Monoclinic La2IrGe from first principles

The starting structure is a calculated one from the Alexandria database (agm003628730).

VASP relaxed the cell in PBEsol, with PBE PAW potentials (Ge_d, La, Ir), a 500 eV cutoff, Gaussian smearing of 0.1 eV. A copy was also relaxed with the machine-learned potential SevenNet-0.

Computing times, on virtual CPUs of a shared Intel Xeon server
Method | k-points | One run
PBEsol (VASP) | 6×8×4 | 70 s on 16 CPUs
r2SCAN-L (VASP) | 6×8×4 | 36 min on 4 CPUs
rMS-RPBEl (VASP) | 6×8×4 | 7.1 min on 4 CPUs
SevenNet-0 | n/a | under 1 s on 1 CPU
One run is the wall time to compute the 8-atom cell from scratch, at fixed geometry with those k-points, plus any analysis of its bands, orbitals and charges, which differs between methods.

The density of states is a broadened average over interpolated bands, and can be 20% or more from the value at the Fermi level itself.

The crystal is monoclinic (P21/m). Its primitive cell in POSCAR format:
La2IrGe
1.0
5.989 0 0.0273
0 4.1877 0
-2.8509 0 7.9022
Ge La Ir
2 4 2
Direct
0.6409 0.75 0.2917
0.3591 0.25 0.7083
0.1867 0.75 0.41
0.8133 0.25 0.59
0.7231 0.75 0.9447
0.2769 0.25 0.0553
0.1357 0.75 0.7887
0.8643 0.25 0.2113

Method | Formation energy (eV/atom) | Volume per atom (Å³) | Bulk modulus (GPa) | Density of states at E_F (states/eV per atom)
PBEsol | −0.750 | 24.81 | n/a | 0.87
SevenNet-0 | −0.830 | 26.29 | 65 | n/a

It has no band gap in PBEsol. PBEsol in the program GPAW has no result, as it didn't converge within the allowed steps. LDA in the program GPAW has no result, as it didn't converge within the allowed steps.

At 0 K, SevenNet-0 finds no imaginary vibration in a supercell of 32 atoms.